Computed properties of Ca3Mg3Ga2 (P-62m)

Ca3Mg3Ga2 was modelled from Ca3Mg3Zn2 (P-62m) by replacing Zn by Ga.

Method
Structure relaxed by r2SCAN in our DFT code. Also run on that structure: the hybrid N12-SX (VASP). Relaxed separately: PBEsol (our DFT code) and the machine-learned potential PET-OMAD-S.

Computing times, on virtual CPUs of a shared AMD EPYC server
Method | k-points | One run
r2SCAN (our DFT code) | 5×5×8 | 68 s on 1 CPU
r2SCAN (VASP) | 5×5×8 | not given
PBEsol (our DFT code) | 5×5×8 | 31 s on 1 CPU
r2SCAN+D3(BJ) (VASP) | 5×5×8 | not given
HSE06 (our DFT code) | 4×4×7 | 2 min on 4 CPUs
N12-SX (VASP) | 4×4×8 | not given
PET-OMAD-S | n/a | under 1 s on 1 CPU
One run is the wall time to compute the 8-atom cell from scratch, at fixed geometry with those k-points, plus any analysis of its bands, orbitals and charges, which differs between methods. N12-SX (VASP) takes its exact exchange from every second k-point along each axis.

N12-SX tends to make a metal's bands too wide and its moments too large, so a GGA is often nearer to measurement. N12-SX is a screened hybrid of the Minnesota family, on a nonseparable gradient form that was fitted to molecules and solids. The density of states is a broadened average over interpolated bands, and can be 20% or more from the value at the Fermi level itself.

Properties
Property | r2SCAN | PBEsol | PET-OMAD-S | N12-SX
Formation energy (eV/atom) | −0.248 | −0.241 | −0.237 | n/a
Volume per atom (Å³) | 26.79 | 26.04 | 26.10 | n/a
Bulk modulus (GPa) | n/a | 35 | 33 | n/a
Density of states at E_F (states/eV per atom) | 0.49 | 0.54 | n/a | 0.38
Shear modulus (GPa) | n/a | 15 | 16 | n/a
Debye temperature from elasticity (K) | n/a | 270 | 274 | n/a
Highest phonon at Γ (cm⁻¹) | n/a | 213 | 208 | n/a

It has no band gap in r2SCAN. It has none in HSE06 or N12-SX either.

Stability
At 0 K, PBEsol finds an imaginary vibration in a supercell of 192 atoms, which may only come from too few k-points.

Structure
The crystal is hexagonal, P-62m (No. 189), with a = 7.822 Å, c = 4.045 Å. Its sites are Mg 3g (0, 0.7611, 1/2); Ca 3f (0, 0.4114, 0); Ga 2d (1/3, 2/3, 1/2).